Relaxed structures: ZrMoIr2Si2

Films of ZrMoIr2Si2 with (100) faces were cut to different thicknesses. Each has the bulk's composition, and bare surfaces. Indices refer to the conventional cell of the ordered crystal (Pmn21). The in-plane lattice was held at the bulk's, and all atoms relaxed.

ZrMoIr2Si2 (Pmn21), relaxed in PBEsol (Quantum ESPRESSO):
{"group": "Pmn2_1", "cell": {"a": 3.786, "b": 6.423, "c": 7.294}, "sites": [["Ir", "2a", 0, 0.1074, 0.5637], ["Ir", "2a", 0, 0.599, 0.9377], ["Mo", "2a", 0, 0.2225, 0.1723], ["Si", "2a", 0, 0.4883, 0.6253], ["Si", "2a", 0, 0.9697, 0.8759], ["Zr", "2a", 0, 0.7296, 0.3251]]}

The (100) surface of ZrMoIr2Si2 (Pmn21), 3.8 Å film, relaxed in r2SCAN (VASP):
12
Lattice="6.4787 0 0 0 7.3258 0 0 0 14.8967" pbc="T T F"
Si 3.49 2.549 6.07
Si 0.239 0.787 6.37
Ir 5.833 3.045 6.524
Zr 1.733 5.099 6.564
Ir 2.673 0.47 6.926
Mo 4.951 6.364 7.125
Mo 1.528 2.702 7.771
Ir 3.806 4.133 7.97
Zr 4.745 1.436 8.333
Ir 0.646 6.708 8.372
Si 6.239 4.45 8.527
Si 2.988 6.212 8.826

The (100) surface of ZrMoIr2Si2 (Pmn21), 3.8 Å film, relaxed in PBEsol (Quantum ESPRESSO):
12
Lattice="6.4226 0 0 0 7.2945 0 0 0 14.8967" pbc="T T F"
Si 3.437 2.558 6.075
Si 0.199 0.805 6.325
Ir 5.77 3.109 6.564
Zr 1.718 5.077 6.579
Ir 2.694 0.437 6.888
Mo 4.933 6.251 7.121
Mo 1.49 2.604 7.776
Ir 3.729 4.084 8.009
Zr 4.705 1.43 8.318
Ir 0.653 6.756 8.332
Si 6.223 4.452 8.571
Si 2.986 6.205 8.822

The (100) surface of ZrMoIr2Si2 (Pmn21), 5.7 Å film, relaxed in r2SCAN (VASP):
18
Lattice="6.4787 0 0 0 7.3258 0 0 0 16.7933" pbc="T T F"
Si 0.276 0.886 6.392
Si 3.366 2.746 6.364
Ir 5.785 3.119 6.512
Ir 2.687 0.452 6.56
Zr 1.659 4.834 6.564
Mo 4.937 6.355 6.823
Zr 4.82 1.339 8.397
Mo 1.548 2.361 8.397
Ir 3.789 4.167 8.397
Si 6.18 4.451 8.397
Si 3.06 6.417 8.397
Ir 0.733 6.751 8.397
Mo 4.937 6.355 9.971
Ir 2.687 0.452 10.234
Zr 1.659 4.834 10.229
Ir 5.785 3.119 10.282
Si 0.276 0.886 10.401
Si 3.366 2.746 10.429

The (100) surface of ZrMoIr2Si2 (Pmn21), 5.7 Å film, relaxed in PBEsol (Quantum ESPRESSO):
18
Lattice="6.4226 0 0 0 7.2945 0 0 0 16.7933" pbc="T T F"
Si 0.267 0.911 6.411
Si 3.319 2.722 6.37
Ir 5.726 3.14 6.537
Ir 2.669 0.429 6.558
Zr 1.651 4.856 6.558
Mo 4.93 6.239 6.859
Zr 4.741 1.327 8.397
Mo 1.503 2.372 8.397
Ir 3.738 4.113 8.397
Si 6.154 4.455 8.397
Si 3.051 6.378 8.397
Ir 0.744 6.765 8.397
Mo 4.93 6.239 9.934
Ir 2.669 0.429 10.235
Zr 1.651 4.856 10.235
Ir 5.726 3.14 10.257
Si 0.267 0.911 10.383
Si 3.319 2.722 10.423

The (100) surface of ZrMoIr2Si2 (Pmn21), 7.6 Å film, relaxed in r2SCAN (VASP):
24
Lattice="6.4787 0 0 0 7.3258 0 0 0 18.69" pbc="T T F"
Si 3.555 2.621 6.187
Si 0.744 1.459 6.341
Ir 2.845 0.393 6.538
Ir 5.807 3.278 6.535
Zr 1.668 4.739 6.551
Mo 4.878 6.002 6.879
Ir 0.549 6.806 7.89
Ir 3.678 4.124 8.195
Zr 4.808 1.328 8.377
Si 2.998 6.49 8.499
Si 6.185 4.324 8.575
Mo 1.402 2.391 8.685
Mo 5.077 6.054 10.005
Si 0.294 0.661 10.115
Si 3.481 2.828 10.191
Zr 1.671 4.991 10.313
Ir 2.801 0.461 10.495
Ir 5.93 3.143 10.8
Mo 1.601 2.34 11.811
Zr 4.81 1.076 12.139
Ir 3.634 4.056 12.152
Ir 0.672 6.941 12.155
Si 5.735 5.121 12.349
Si 2.924 6.284 12.504

The (100) surface of ZrMoIr2Si2 (Pmn21), 7.6 Å film, relaxed in PBEsol (Quantum ESPRESSO):
24
Lattice="6.4226 0 0 0 7.2945 0 0 0 18.69" pbc="T T F"
Si 3.449 2.612 6.225
Si 0.719 1.457 6.325
Ir 5.721 3.27 6.539
Ir 2.797 0.364 6.554
Zr 1.645 4.737 6.56
Mo 4.824 5.986 6.884
Ir 0.542 6.773 7.931
Ir 3.644 4.114 8.206
Zr 4.754 1.324 8.374
Si 2.975 6.457 8.514
Si 6.141 4.311 8.57
Mo 1.402 2.362 8.659
Mo 5.02 6.009 10.031
Si 0.282 0.664 10.12
Si 3.448 2.81 10.176
Zr 1.668 4.971 10.316
Ir 2.779 0.467 10.484
Ir 5.88 3.126 10.759
Mo 1.599 2.339 11.806
Zr 4.778 1.09 12.13
Ir 3.626 4.011 12.136
Ir 0.702 6.917 12.151
Si 5.704 5.104 12.365
Si 2.974 6.259 12.465
